Relaxed structures: ScTaO4

In ScTaO4, a fraction x of the Ta atoms was replaced by Nb. Every composition used one cell of 24 atoms with 4 of these sites, and the atoms and the lattice relaxed.

ScTaO4 (Pnc2), relaxed in r2SCAN (VASP):
{"group": "Pnc2", "cell": {"a": 5.158, "b": 4.789, "c": 5.698}, "sites": [["O", "4c", 0.1576, 0.238, 0.8887], ["O", "4c", 0.3139, 0.7119, 0.6106], ["Sc", "2b", 0.5, 0, 0.8249], ["Ta", "2a", 0, 0, 0.178]]}

Sc4Ta3NbO16 (C2), relaxed in PBEsol (VASP):
{"group": "C2", "cell": {"a": 9.562, "b": 11.348, "c": 7.005, "beta": 132.96}, "sites": [["Nb", "2a", 0, 0.2167, 0], ["O", "4c", 0.0137, 0.9302, 0.3149], ["O", "4c", 0.014, 0.4296, 0.3149], ["O", "4c", 0.0502, 0.18, 0.3119], ["O", "4c", 0.052, 0.6801, 0.3161], ["O", "4c", 0.1976, 0.5697, 0.1582], ["O", "4c", 0.199, 0.0695, 0.1597], ["O", "4c", 0.2107, 0.8194, 0.1579], ["O", "4c", 0.211, 0.3197, 0.1594], ["Sc", "2b", 0, 0.2872, 0.5], ["Sc", "2b", 0, 0.787, 0.5], ["Sc", "4c", 0.2498, 0.037, 0.4988], ["Ta", "2a", 0, 0.7132, 0], ["Ta", "4c", 0.2496, 0.9643, 0.0009]]}

Sc2TaNbO8 (P2), relaxed in r2SCAN (VASP):
{"group": "P2", "cell": {"a": 4.804, "b": 5.706, "c": 5.135, "beta": 90.19}, "sites": [["Nb", "1a", 0, 0.8149, 0], ["O", "2e", 0.2104, 0.8908, 0.3115], ["O", "2e", 0.24, 0.1116, 0.8397], ["O", "2e", 0.262, 0.6115, 0.8404], ["O", "2e", 0.2874, 0.3914, 0.3129], ["Sc", "1b", 0, 0.177, 0.5], ["Sc", "1d", 0.5, 0.6762, 0.5], ["Ta", "1c", 0.5, 0.318, 0]]}

Sc2TaNbO8 (P2), relaxed in PBEsol (VASP):
{"group": "P2", "cell": {"a": 4.787, "b": 5.675, "c": 5.113, "beta": 90.17}, "sites": [["Nb", "1a", 0, 0.8165, 0], ["O", "2e", 0.2109, 0.8906, 0.3126], ["O", "2e", 0.2385, 0.1107, 0.8398], ["O", "2e", 0.263, 0.611, 0.8404], ["O", "2e", 0.2869, 0.3913, 0.3145], ["Sc", "1b", 0, 0.177, 0.5], ["Sc", "1d", 0.5, 0.6765, 0.5], ["Ta", "1c", 0.5, 0.3195, 0]]}

Sc4TaNb3O16 (C2), relaxed in PBEsol (VASP):
{"group": "C2", "cell": {"a": 9.586, "b": 11.354, "c": 6.996, "beta": 133.16}, "sites": [["Nb", "2a", 0, 0.7186, 0], ["Nb", "4c", 0.2487, 0.4676, 0.999], ["O", "4c", 0.0385, 0.0696, 0.84], ["O", "4c", 0.0386, 0.5693, 0.8385], ["O", "4c", 0.0495, 0.8197, 0.8381], ["O", "4c", 0.0508, 0.3194, 0.8397], ["O", "4c", 0.1992, 0.9296, 0.6878], ["O", "4c", 0.1997, 0.4289, 0.6877], ["O", "4c", 0.2361, 0.6791, 0.6848], ["O", "4c", 0.2385, 0.179, 0.6888], ["Sc", "2b", 0, 0.2863, 0.5], ["Sc", "2b", 0, 0.7861, 0.5], ["Sc", "4c", 0.2494, 0.5363, 0.4991], ["Ta", "2a", 0, 0.2152, 0]]}

ScNbO4 (Pnc2), relaxed in PBEsol (VASP):
{"group": "Pnc2", "cell": {"a": 5.092, "b": 4.799, "c": 5.679}, "sites": [["Nb", "2a", 0, 0, 0.1871], ["O", "4c", 0.162, 0.2389, 0.8889], ["O", "4c", 0.3118, 0.7114, 0.6075], ["Sc", "2b", 0.5, 0, 0.8217]]}
